Relaxed structures from a DFT study of Si on Se's site in GeSe2 (I-42d)

They can include metastable forms and reference structures, such as a clean host or a free molecule. Learned potentials proposed many of the starting structures, and made any amorphous part.

A periodic cell (Ge32Se63Si, charge -2), relaxed in r2SCAN+rVV10:
96
Lattice="0 -11.5864 -9.6418 -11.5864 0 -9.6418 11.5864 0 -9.6418" pbc="T T T"
Ge -0.094 -8.794 -26.373
Se -1.481 -10.244 -25.078
Ge -2.932 -8.776 -23.96
Ge 2.876 -8.676 -24.047
Se 1.491 -10.152 -22.8
Se -1.494 -7.273 -22.82
Se -4.363 -10.202 -22.724
Ge -2.912 -5.779 -21.657
Ge 2.926 -5.802 -21.65
Se -7.266 -10.166 -20.535
Se -1.43 -4.337 -20.489
Se -1.43 -10.221 -20.41
Se 4.365 -10.172 -20.407
Se -4.334 -7.186 -20.412
Se 1.466 -7.23 -20.449
Ge -5.836 -11.582 -19.283
Ge 5.838 -5.853 -19.263
Ge 0.007 -5.777 -19.269
Si -10.038 -9.803 -18.167
Se -1.449 -1.426 -18.169
Se 1.463 -10.173 -18.056
Se -4.404 -10.117 -18.091
Se -1.415 -7.276 -18.105
Se -7.248 -7.17 -18.098
Se 1.425 -4.324 -18.061
Se 7.272 -10.149 -18.021
Se 4.397 -7.271 -18.03
Se -4.315 -4.358 -18.008
Ge 0.029 -8.701 -16.866
Ge -5.832 -8.639 -16.898
Ge -0.027 -2.817 -16.919
Ge 5.794 -8.751 -16.797
Ge -5.731 -2.906 -16.807
Se 1.458 -1.34 -15.821
Se -1.456 -10.171 -15.741
Se -4.315 -7.267 -15.697
Se -1.406 -4.313 -15.682
Se 4.345 -4.29 -15.677
Se -7.242 -10.075 -15.649
Se 4.293 -10.138 -15.629
Se 1.436 -7.261 -15.636
Se -7.183 -4.362 -15.625
Se 7.175 -7.335 -15.497
Se -4.314 -1.49 -15.534
Se -10.284 -7.284 -15.437
Ge -2.914 -8.769 -14.506
Ge 2.87 -2.803 -14.526
Ge 2.933 -8.631 -14.374
Ge -2.841 -2.953 -14.393
Ge -8.65 -2.935 -14.446
Se -4.371 -10.211 -13.328
Se 1.458 -10.183 -13.33
Se -1.46 -7.325 -13.32
Se 7.265 -4.319 -13.258
Se 1.49 -4.173 -13.291
Se 4.366 -1.378 -13.336
Se -7.234 -7.262 -13.203
Se 4.229 -7.126 -13.178
Se -4.262 -4.417 -13.184
Se -10.089 -4.343 -13.205
Se -7.255 -1.451 -13.249
Se -1.423 -1.575 -13.085
Ge -2.845 -5.92 -12.019
Ge -2.881 -0.08 -11.96
Ge 2.953 -0.03 -12.013
Ge 8.657 -0.013 -12.035
Ge 2.65 -5.776 -11.749
Se 4.505 -4.27 -11.005
Se -1.531 -10.131 -10.882
Se 7.196 -1.477 -10.858
Se -10.239 -1.413 -10.881
Se -4.331 -7.328 -10.822
Se -1.191 -4.725 -10.83
Se -7.199 -4.386 -10.796
Se -4.364 -1.479 -10.759
Se 1.525 -1.504 -10.812
Se 1.293 -8.093 -10.165
Ge 5.772 -5.682 -9.663
Ge 0.041 -11.422 -9.582
Ge 0.064 -0.072 -9.619
Ge 5.837 -0.02 -9.583
Ge -0.085 -6.289 -9.386
Se 1.421 -4.612 -8.483
Se -1.353 -1.582 -8.467
Se -4.305 -4.397 -8.437
Se -7.233 -1.467 -8.428
Se 4.409 -1.437 -8.331
Se -1.671 -7.205 -7.932
Ge 0.067 -3.08 -7.281
Ge -5.764 -2.926 -7.261
Se 1.475 -1.582 -6.09
Se -4.304 -1.474 -6.083
Se -1.438 -4.378 -5.986
Ge -2.865 -2.891 -4.83
Se -1.465 -1.441 -3.605
Ge 2.838 -0.039 -2.416

A periodic cell (Ge32Se63Si), relaxed in r2SCAN+rVV10:
96
Lattice="0 -11.5864 -9.6418 -11.5864 0 -9.6418 11.5864 0 -9.6418" pbc="T T T"
Se -1.297 -10.138 -25.472
Se -4.278 -10.077 -23.021
Se -1.376 -7.228 -22.966
Se 1.465 -10.114 -22.911
Ge 2.884 -11.56 -21.686
Ge -2.986 -11.509 -21.664
Ge -2.851 -5.829 -21.742
Se 4.354 -10.145 -20.483
Se -4.315 -7.245 -20.511
Se 1.473 -7.197 -20.47
Se -1.454 -4.355 -20.509
Se -1.521 -10.107 -20.436
Se -7.986 -10.182 -19.984
Ge -0.031 -11.561 -19.294
Ge -5.734 -5.781 -19.297
Ge 0.01 -5.764 -19.283
Ge -6.035 -11.487 -19.135
Se 7.264 -10.153 -18.114
Se -4.461 -10.084 -18.097
Se 1.427 -10.114 -18.113
Se -1.431 -7.204 -18.075
Se 4.378 -7.227 -18.062
Se -4.312 -4.33 -18.078
Se -1.423 -1.474 -18.106
Se -7.206 -7.161 -18.036
Se 1.425 -4.332 -18.033
Si -9.655 -10.736 -17.903
Ge -11.231 -8.842 -17.108
Ge 0 -8.672 -16.888
Ge 5.836 -8.697 -16.902
Ge -5.764 -2.884 -16.881
Ge 5.786 -2.936 -16.851
Ge -5.779 -8.591 -16.803
Ge -0.06 -2.916 -16.847
Se -1.49 -10.094 -15.714
Se 4.361 -10.138 -15.72
Se -10.097 -7.251 -15.693
Se 1.463 -7.268 -15.659
Se 7.317 -7.266 -15.734
Se -4.34 -1.435 -15.659
Se -7.172 -10.053 -15.578
Se -4.294 -7.181 -15.639
Se 4.315 -4.355 -15.65
Se -7.208 -4.298 -15.645
Se -1.478 -4.332 -15.584
Se 1.347 -1.473 -15.573
Ge 8.852 -8.699 -14.605
Ge 2.914 -8.729 -14.478
Ge -2.877 -8.658 -14.437
Ge -8.678 -8.616 -14.422
Ge -2.929 -2.872 -14.409
Ge 2.893 -2.898 -14.435
Se 1.387 -10.125 -13.314
Se -10.087 -4.379 -13.338
Se 7.275 -4.375 -13.276
Se 4.32 -1.428 -13.253
Se -7.282 -1.349 -13.252
Se -4.308 -10.12 -13.247
Se 4.379 -7.355 -13.218
Se -7.203 -7.232 -13.193
Se -1.437 -7.216 -13.231
Se 1.499 -4.393 -13.231
Se -4.352 -4.318 -13.187
Se -1.54 -1.445 -13.117
Ge -2.854 -11.583 -12.062
Ge 2.961 -5.849 -12.054
Ge -8.665 -5.769 -12.048
Ge -2.888 -5.779 -12.021
Se -10.361 -1.657 -11.107
Se 1.449 -7.24 -10.87
Se 4.379 -4.375 -10.865
Se 1.425 -1.413 -10.852
Se 7.249 -1.443 -10.905
Se -4.669 -1.229 -10.912
Se -1.386 -10.216 -10.817
Se -4.333 -7.223 -10.825
Se -7.248 -4.331 -10.818
Se -1.425 -4.349 -10.834
Ge -11.454 -0.097 -9.661
Ge 5.821 -0.01 -9.674
Ge -5.784 -5.78 -9.638
Ge 0.02 -5.797 -9.64
Se -4.344 -4.314 -8.457
Se 1.455 -4.305 -8.478
Se 4.382 -1.463 -8.472
Se -1.276 -7.323 -8.422
Se -1.456 -1.432 -8.449
Se -7.333 -1.51 -8.341
Ge -0.005 -2.896 -7.265
Se -1.454 -4.343 -6.077
Se 1.436 -1.45 -6.057
Se -4.383 -1.471 -6.02
Ge -2.902 -2.912 -4.856
Ge 2.909 -2.853 -4.842
Se -1.47 -1.456 -3.682
Ge 2.664 -0.105 -2.432

A periodic cell (Ge32Se63Si, charge +2), relaxed in r2SCAN+rVV10:
96
Lattice="0 -11.5864 -9.6418 -11.5864 0 -9.6418 11.5864 0 -9.6418" pbc="T T T"
Se -1.56 -10.235 -25.362
Ge 2.778 -8.874 -24.208
Se -1.407 -7.226 -22.96
Se 1.373 -10.234 -22.907
Se -4.288 -10.098 -22.945
Ge -2.838 -11.537 -21.757
Ge -2.859 -5.805 -21.725
Se -1.431 -10.127 -20.484
Se 4.342 -10.132 -20.526
Se 1.444 -7.25 -20.5
Se -4.319 -7.234 -20.52
Se -1.439 -4.339 -20.525
Se -7.255 -10.025 -20.434
Ge -5.712 -11.495 -19.426
Ge 0 -11.579 -19.27
Ge 5.784 -11.57 -19.297
Ge -5.724 -5.788 -19.279
Ge 0.018 -5.762 -19.328
Se 1.48 -4.242 -18.209
Se -4.277 -10.195 -18.093
Se 1.45 -10.123 -18.092
Se 7.202 -10.086 -18.124
Se -7.203 -7.252 -18.097
Se -1.414 -7.175 -18.077
Se 4.344 -7.194 -18.091
Se -1.451 -1.259 -18.094
Se -4.331 -4.324 -18.044
Si -8.702 -11.434 -17.317
Ge 11.441 -9.104 -17.263
Ge 0.024 -2.77 -17.063
Ge -5.754 -8.734 -16.969
Ge 0.019 -8.654 -16.906
Ge 5.777 -8.662 -16.887
Ge 5.877 -2.973 -16.812
Se -10.077 -7.735 -16.192
Se -1.439 -10.107 -15.727
Se 4.342 -10.103 -15.671
Se -4.43 -7.31 -15.66
Se 1.458 -7.21 -15.698
Se 7.241 -7.217 -15.705
Se 4.331 -4.373 -15.716
Se -1.286 -4.19 -15.718
Se -4.348 -1.409 -15.678
Se 1.602 -1.372 -15.72
Se -7.113 -10.345 -15.615
Se -7.247 -4.275 -15.626
Ge -2.866 -8.685 -14.497
Ge 2.899 -8.648 -14.488
Ge 8.724 -8.643 -14.531
Ge -2.863 -2.842 -14.523
Ge 3.023 -2.912 -14.407
Se -7.384 -7.318 -13.487
Se -1.444 -7.162 -13.378
Se -4.296 -4.33 -13.363
Se -4.311 -10.121 -13.288
Se 1.425 -10.055 -13.268
Se 4.348 -7.219 -13.268
Se -10.193 -4.357 -13.303
Se 1.495 -4.304 -13.259
Se -1.414 -1.463 -13.252
Se 7.277 -4.33 -13.244
Se 4.388 -1.409 -13.216
Se -7.359 -1.43 -13.126
Ge -8.756 -5.854 -12.168
Ge -2.891 -11.581 -12.059
Ge -2.897 -5.783 -12.112
Ge 2.841 -11.453 -12.005
Ge 2.921 -5.795 -12.032
Ge 2.874 -0.011 -12.01
Se -7.218 -4.436 -11.039
Se -4.345 -1.406 -10.969
Se -1.608 -9.962 -10.903
Se -4.356 -7.248 -10.947
Se 1.402 -7.231 -10.899
Se -1.467 -4.369 -10.85
Se 4.344 -4.369 -10.788
Se 1.44 -1.456 -10.82
Se 7.255 -1.423 -10.84
Se -10.215 -1.008 -10.514
Ge -5.807 -5.827 -9.736
Ge -0.031 -5.821 -9.642
Ge -0.135 -11.071 -9.411
Se -4.371 -4.287 -8.583
Se -7.153 -1.53 -8.605
Se -1.475 -7.31 -8.484
Se -1.441 -1.46 -8.456
Se 1.421 -4.398 -8.417
Se 4.351 -1.429 -8.443
Ge -0.002 -2.906 -7.242
Ge 5.791 -2.865 -7.223
Se -1.474 -4.332 -6.053
Se -4.351 -1.461 -5.998
Se 1.418 -1.439 -6.038
Ge -2.857 -2.894 -4.794
Ge 2.843 -2.863 -4.799
Se -1.423 -1.411 -3.624

A periodic cell (Ge32Se63Si, charge -1, atomic moments summing to 0.7 μB), relaxed in r2SCAN+rVV10:
96
Lattice="0 -11.5864 -9.6418 -11.5864 0 -9.6418 11.5864 0 -9.6418" pbc="T T T"
Se -1.435 -10.151 -25.242
Ge 2.843 -8.652 -24.073
Ge -2.878 -8.729 -24.04
Se -1.471 -7.229 -22.855
Se -4.329 -10.168 -22.838
Se 1.467 -10.147 -22.838
Se -7.218 -10.176 -20.584
Se 4.359 -10.161 -20.464
Se -4.344 -7.216 -20.466
Se 1.455 -7.194 -20.471
Se -1.453 -4.321 -20.486
Se -1.453 -10.193 -20.45
Ge 0.009 -5.744 -19.277
Si -9.931 -9.495 -18.408
Se 1.441 -10.152 -18.083
Se -4.415 -10.133 -18.095
Se 7.275 -10.125 -18.084
Se -7.282 -7.221 -18.117
Se -1.422 -7.222 -18.091
Se 4.397 -7.241 -18.078
Se -4.335 -4.362 -18.063
Se 1.447 -4.281 -18.099
Se -1.303 -1.224 -18.149
Ge -5.878 -8.7 -16.9
Ge 0.008 -8.685 -16.891
Ge 5.812 -8.716 -16.866
Ge 11.539 -8.658 -16.868
Ge -5.76 -2.902 -16.869
Ge 0.022 -2.76 -16.948
Se -1.404 -4.251 -15.765
Se -7.328 -10.111 -15.668
Se -1.459 -10.144 -15.734
Se 4.325 -10.145 -15.717
Se -4.39 -7.283 -15.718
Se 1.456 -7.25 -15.687
Se -7.216 -4.36 -15.692
Se 4.353 -4.325 -15.682
Se -4.32 -1.451 -15.668
Se 1.487 -1.391 -15.691
Se 7.18 -7.301 -15.545
Se -10.28 -7.213 -15.464
Ge -2.934 -8.732 -14.527
Ge 2.928 -8.678 -14.484
Ge -8.658 -2.922 -14.488
Ge -2.859 -2.894 -14.486
Ge 2.901 -2.883 -14.468
Se -1.482 -7.245 -13.388
Se -4.381 -10.175 -13.337
Se 1.482 -10.151 -13.323
Se 4.334 -7.236 -13.266
Se -4.298 -4.351 -13.287
Se 1.484 -4.321 -13.262
Se 7.243 -4.323 -13.253
Se -7.216 -1.447 -13.334
Se 4.36 -1.446 -13.261
Se -7.247 -7.255 -13.232
Se -10.099 -4.305 -13.219
Se -1.434 -1.503 -13.203
Ge -2.924 -11.567 -12.063
Ge -2.881 -5.837 -12.101
Ge -8.666 -5.783 -12.044
Ge 8.674 -5.772 -12.032
Ge -2.888 -0.045 -12.024
Ge 2.921 -0.02 -12.035
Ge 2.823 -5.895 -11.933
Se -1.525 -10.079 -10.931
Se -4.324 -7.26 -10.879
Se -1.29 -4.549 -10.911
Se 4.382 -4.359 -10.909
Se -10.206 -1.361 -10.925
Se 7.226 -1.445 -10.865
Se -7.198 -4.36 -10.846
Se -4.349 -1.473 -10.825
Se 1.477 -1.47 -10.83
Se 1.11 -7.811 -10.468
Ge 0.167 -11.273 -9.687
Ge -5.75 -5.811 -9.658
Ge -5.816 -0.018 -9.67
Ge 5.782 -5.764 -9.646
Ge 0.018 -0.043 -9.628
Ge 5.827 0 -9.627
Ge -0.182 -6.056 -9.444
Se 1.376 -4.51 -8.476
Se -7.242 -1.462 -8.453
Se -4.322 -4.359 -8.445
Se -1.416 -1.517 -8.45
Se 4.389 -1.44 -8.411
Se -1.693 -7.107 -8.015
Ge 0.015 -2.991 -7.258
Ge -5.784 -2.909 -7.256
Se 1.465 -1.527 -6.086
Se -1.465 -4.333 -5.982
Se -4.355 -1.456 -6.05
Ge -2.9 -2.865 -4.812
Se -1.47 -1.421 -3.617
Ge 2.902 -0.041 -2.48

A periodic cell (Ge32Se63Si, charge +1, atomic moments summing to 0.5 μB), relaxed in r2SCAN+rVV10:
96
Lattice="0 -11.5864 -9.6418 -11.5864 0 -9.6418 11.5864 0 -9.6418" pbc="T T T"
Se -1.384 -10.015 -25.348
Ge 2.596 -8.583 -24.07
Se -4.33 -10.141 -22.944
Se 1.348 -10.155 -22.824
Se -1.481 -7.225 -22.822
Ge 2.904 -11.545 -21.664
Ge 2.89 -5.824 -21.679
Ge -2.916 -5.766 -21.647
Se -4.395 -7.218 -20.495
Se -7.378 -10.19 -20.402
Se -1.526 -10.163 -20.429
Se 4.366 -10.132 -20.445
Se 1.431 -7.225 -20.449
Se -1.457 -4.34 -20.432
Ge 5.843 -11.574 -19.261
Ge -0.011 -5.781 -19.236
Ge -11.215 -11.524 -19.134
Se -7.341 -7.162 -18.157
Se -4.482 -10.207 -18.056
Se 1.412 -10.153 -18.07
Se 7.26 -10.097 -18.066
Si -9.758 -9.709 -18.072
Se -1.464 -7.244 -18.058
Se 4.374 -7.199 -18.063
Se 1.465 -4.354 -18.054
Se -4.359 -4.399 -18.043
Se -1.239 -1.288 -18.007
Ge -6.029 -8.769 -17.041
Ge -0.032 -8.71 -16.87
Ge 5.815 -8.652 -16.868
Ge -5.786 -2.903 -16.882
Ge 0.038 -2.901 -16.845
Se -8.091 -10.108 -16.249
Se -1.523 -10.165 -15.728
Se 4.359 -10.117 -15.708
Se 1.421 -7.275 -15.665
Se -7.251 -4.34 -15.688
Se -1.447 -4.331 -15.694
Se -4.317 -1.451 -15.726
Se -4.69 -7.482 -15.576
Se 7.246 -7.212 -15.643
Se 4.39 -4.332 -15.633
Se 1.452 -1.465 -15.601
Se -10.355 -6.981 -15.428
Ge -2.973 -8.777 -14.48
Ge 2.895 -8.711 -14.49
Ge 8.707 -8.651 -14.456
Ge -2.897 -2.891 -14.496
Ge 2.983 -2.855 -14.435
Ge 8.727 -2.866 -14.402
Se -1.54 -7.22 -13.423
Se 1.447 -10.155 -13.288
Se -7.321 -7.348 -13.289
Se 4.336 -7.28 -13.263
Se -4.369 -4.345 -13.334
Se 1.509 -4.306 -13.268
Se -7.211 -1.413 -13.342
Se -1.464 -1.44 -13.28
Se 4.382 -1.309 -13.294
Se -10.098 -4.286 -13.185
Se 7.26 -4.299 -13.214
Se -4.234 -10.201 -13.08
Ge -2.938 -5.801 -12.13
Ge 2.897 -5.822 -12.08
Ge -2.91 0 -12.079
Ge 8.881 -0.011 -11.899
Se -1.476 -4.349 -10.958
Se -4.346 -7.241 -10.884
Se 1.336 -7.236 -10.946
Se -7.207 -4.387 -10.899
Se 4.292 -4.34 -10.864
Se -10.074 -1.499 -10.86
Se -4.392 -1.463 -10.93
Se 1.443 -1.424 -10.863
Se -1.226 -10.146 -10.697
Se 7.365 -1.423 -10.736
Ge -0.055 -5.76 -9.699
Ge 5.775 -5.748 -9.673
Ge -5.844 -0.089 -9.687
Ge -5.761 -5.791 -9.649
Ge -0.021 -0.014 -9.638
Se -1.456 -7.206 -8.471
Se -4.303 -4.346 -8.46
Se 1.414 -4.35 -8.489
Se -7.221 -1.56 -8.456
Se -1.451 -1.486 -8.456
Se 4.384 -1.461 -8.469
Ge 0.077 -8.492 -7.201
Ge -5.726 -2.93 -7.207
Ge -0.014 -2.923 -7.238
Se 1.45 -1.48 -6.058
Se -1.464 -4.332 -6.003
Se -4.323 -1.454 -5.992
Ge 2.91 -2.893 -4.838
Se -1.363 -1.463 -3.567
Ge 2.88 -0.053 -2.479

A periodic cell (Ge32Se63Si, charge -4), relaxed in r2SCAN+rVV10:
96
Lattice="0 -11.5864 -9.6418 -11.5864 0 -9.6418 11.5864 0 -9.6418" pbc="T T T"
Ge 0.059 -11.334 -28.646
Se -1.305 -10.2 -25.241
Ge -2.754 -8.775 -24.034
Ge 2.832 -8.694 -23.927
Se -1.45 -7.199 -22.852
Se -4.238 -10.147 -22.781
Se 1.457 -10.153 -22.649
Ge -2.979 -5.827 -21.631
Ge 2.942 -5.815 -21.617
Se -7.191 -10.227 -20.731
Se -1.417 -4.345 -20.583
Se 1.467 -7.192 -20.381
Se -1.457 -10.189 -20.3
Se 4.365 -10.166 -20.348
Se -4.321 -7.127 -20.276
Ge -0.031 -5.724 -19.255
Ge 5.85 -5.85 -19.226
Ge -5.782 -5.641 -18.862
Si -9.63 -9.405 -18.439
Se -1.569 -1.557 -18.273
Se -7.842 -7.576 -18.239
Se -4.609 -10.08 -18.076
Se -1.447 -7.227 -18.081
Se -4.013 -3.964 -18.149
Se 7.336 -10.121 -18.04
Se 4.432 -7.267 -17.975
Se 1.365 -4.307 -17.995
Se 1.446 -10.145 -17.95
Ge -6.23 -8.707 -16.973
Ge -0.127 -2.773 -16.914
Ge 5.859 -8.756 -16.777
Ge -11.413 -8.698 -16.817
Ge -0.004 -8.632 -16.822
Ge -5.53 -2.852 -16.82
Se -4.622 -7.247 -15.921
Se 1.411 -1.296 -15.853
Se -1.576 -10.079 -15.783
Se -7.074 -4.403 -15.784
Se 4.316 -4.239 -15.659
Se -7.423 -10.19 -15.555
Se 4.314 -10.101 -15.614
Se 1.437 -7.226 -15.579
Se 7.273 -7.351 -15.512
Se -1.332 -4.281 -15.519
Se -4.314 -1.407 -15.373
Se -10.287 -7.23 -15.247
Ge -3.155 -8.681 -14.663
Ge -8.531 -3.012 -14.53
Ge 2.803 -2.765 -14.514
Ge 2.959 -8.597 -14.327
Ge -2.818 -2.899 -14.329
Se -1.639 -7.278 -13.486
Se -4.469 -10.178 -13.405
Se 1.464 -10.207 -13.385
Se -7.235 -1.474 -13.3
Se 4.332 -1.379 -13.314
Se -10.01 -4.339 -13.229
Se 7.255 -4.281 -13.241
Se 1.557 -4.199 -13.213
Se -7.214 -7.318 -13.106
Se 4.281 -7.136 -13.113
Se -4.306 -4.332 -13.144
Se -1.373 -1.538 -13.024
Ge -2.944 -11.502 -12.078
Ge -2.903 -5.888 -12.054
Ge -2.844 -0.04 -11.933
Ge 2.962 -0.037 -11.939
Ge 2.87 -5.634 -11.588
Se 7.153 -1.422 -10.979
Se -1.517 -10.103 -10.897
Se -1.237 -4.677 -10.897
Se 4.753 -4.235 -10.938
Se -4.296 -7.314 -10.774
Se -7.187 -4.393 -10.766
Se -4.317 -1.47 -10.755
Se -10.259 -1.356 -10.81
Se 1.547 -1.484 -10.696
Se 1.016 -8.073 -10.523
Ge -5.869 -0.025 -9.702
Ge 5.884 -0.009 -9.575
Ge -0.071 -6.21 -9.48
Ge 0.065 -0.042 -9.538
Se 1.471 -4.59 -8.553
Se -7.276 -1.487 -8.484
Se -4.318 -4.369 -8.408
Se -1.343 -1.578 -8.413
Se 4.509 -1.375 -8.239
Se -1.531 -7.183 -7.937
Ge 0.1 -3.104 -7.29
Ge -5.794 -2.889 -7.257
Se 1.538 -1.637 -6.105
Se -4.308 -1.462 -6.094
Se -1.427 -4.38 -5.998
Ge -2.86 -2.886 -4.831
Se -1.487 -1.372 -3.654
Ge 2.802 -0.106 -2.454

A periodic cell (Ge32Se63Si, charge -3, atomic moments summing to 0.6 μB), relaxed in r2SCAN+rVV10:
96
Lattice="0 -11.5864 -9.6418 -11.5864 0 -9.6418 11.5864 0 -9.6418" pbc="T T T"
Ge -0.052 -8.8 -26.374
Se -1.423 -10.264 -25.069
Ge 2.891 -8.612 -24.014
Ge -2.891 -8.818 -23.936
Se 1.535 -10.128 -22.778
Se -1.48 -7.288 -22.793
Se -4.345 -10.232 -22.712
Se -7.269 -10.075 -20.677
Se -1.432 -4.329 -20.524
Se -1.438 -10.275 -20.407
Se 4.402 -10.193 -20.422
Se -4.339 -7.157 -20.434
Se 1.504 -7.176 -20.439
Ge -5.972 -11.502 -19.288
Ge 0.007 -5.746 -19.28
Se -4.463 -10.041 -18.159
Si -10.009 -9.809 -18.197
Se -1.452 -1.415 -18.206
Se 1.483 -10.176 -18.089
Se -1.41 -7.267 -18.139
Se 4.479 -7.33 -18.078
Se -7.271 -7.117 -18.117
Se 1.425 -4.296 -18.069
Se 7.322 -10.197 -18.012
Se -4.311 -4.353 -18.03
Ge 0.036 -8.704 -16.914
Ge -5.853 -8.589 -16.917
Ge -0.02 -2.779 -16.931
Ge 5.843 -8.783 -16.803
Ge -5.715 -2.908 -16.808
Se -1.473 -10.182 -15.831
Se 4.378 -4.238 -15.802
Se 1.44 -1.322 -15.789
Se 1.468 -7.255 -15.727
Se -4.321 -7.245 -15.703
Se -1.394 -4.292 -15.703
Se 4.315 -10.148 -15.641
Se -7.252 -10.012 -15.632
Se -7.164 -4.365 -15.622
Se 7.227 -7.385 -15.482
Se -4.303 -1.491 -15.531
Se -10.285 -7.256 -15.429
Ge -2.91 -8.779 -14.569
Ge 2.933 -2.825 -14.605
Ge 2.944 -8.616 -14.43
Ge -2.84 -2.967 -14.388
Ge -8.629 -2.928 -14.445
Se -4.354 -10.231 -13.391
Se 1.44 -10.161 -13.415
Se -1.423 -7.345 -13.414
Se 4.407 -1.353 -13.422
Se 4.225 -7.08 -13.258
Se 7.271 -4.334 -13.349
Se 1.513 -4.133 -13.325
Se -7.253 -1.427 -13.258
Se -7.195 -7.229 -13.165
Se -4.244 -4.441 -13.181
Se -10.036 -4.338 -13.168
Se -1.445 -1.602 -13.047
Ge 2.821 -11.573 -12.109
Ge -2.806 -5.976 -12.068
Ge 8.663 -5.759 -12.06
Ge 3.003 -0.047 -12.051
Ge -8.573 -5.746 -11.941
Ge -2.93 -0.143 -11.902
Ge 2.644 -5.756 -11.804
Se 4.505 -4.248 -11.059
Se -4.317 -7.412 -10.964
Se -10.271 -1.365 -10.954
Se -1.532 -10.119 -10.918
Se -1.142 -4.778 -10.893
Se 7.215 -1.475 -10.915
Se 1.556 -1.506 -10.847
Se -7.083 -4.385 -10.7
Se -4.447 -1.474 -10.661
Se 1.304 -8.105 -10.196
Ge 5.758 -5.652 -9.698
Ge 0.039 -11.4 -9.607
Ge -5.586 -5.923 -9.609
Ge 0.091 -0.101 -9.629
Ge 5.88 -0.036 -9.601
Ge -0.075 -6.314 -9.404
Se 1.435 -4.632 -8.509
Se -1.336 -1.604 -8.477
Se -4.091 -4.687 -8.354
Se 4.437 -1.436 -8.341
Se -7.449 -1.127 -8.344
Se -1.652 -7.226 -7.932
Ge -5.762 -2.883 -7.575
Ge 0.083 -3.104 -7.294
Se -4.301 -1.486 -6.169
Se 1.501 -1.596 -6.12
Se -1.398 -4.378 -5.964
Ge -2.889 -2.853 -4.91
Se -1.448 -1.469 -3.627
Ge -2.899 -0.015 -2.45

A periodic cell (Ge16Se31Si, charge -2), relaxed in r2SCAN+rVV10:
48
Lattice="-11.5864 0 0 0 -11.5864 0 -5.7932 -5.7932 9.6418" pbc="T T T"
Ge -5.81 -0.055 0.004
Ge -5.74 -5.825 0.052
Ge -11.612 -5.739 0.149
Se -1.625 -1.553 0.72
Se -4.367 -10.185 1.21
Se -7.228 -7.272 1.222
Se -4.3 -4.373 1.245
Si -10.044 -10.522 1.299
Se -1.426 -7.234 1.333
Se -10.202 -4.193 1.304
Se -7.22 -1.504 1.252
Ge -11.658 -2.476 2.196
Ge -11.539 -8.88 2.337
Ge -5.822 -8.754 2.423
Ge -5.769 -2.954 2.477
Se -10.305 -12.219 2.947
Se -4.296 -12.994 3.553
Se -10.202 -7.353 3.649
Se -4.394 -7.321 3.647
Se -12.817 -4.011 3.629
Se -13.082 -10.19 3.678
Se -7.243 -10.191 3.661
Se -7.058 -4.369 3.787
Ge -8.934 -2.876 4.496
Ge -14.461 -14.384 4.82
Ge -14.486 -8.733 4.839
Ge -8.732 -8.74 4.841
Se -13.027 -7.192 5.907
Se -10.174 -4.488 5.919
Se -7.34 -13.178 5.958
Se -4.279 -4.319 5.965
Se -10.121 -10.207 6.093
Se -4.337 -10.156 6.119
Se -7.287 -7.343 6.073
Se -13.047 -13.032 6.16
Ge -8.636 -11.708 7.198
Ge -14.468 -5.81 7.18
Ge -8.76 -5.812 7.164
Ge -14.479 -11.565 7.345
Se -16.019 -7.239 8.207
Se -7.289 -15.913 8.261
Se -13.033 -15.983 8.435
Se -10.2 -7.284 8.421
Se -10.135 -13.075 8.463
Se -7.267 -10.223 8.458
Se -12.999 -10.147 8.534
Se -15.922 -12.977 8.601
Ge -5.866 -5.758 9.504
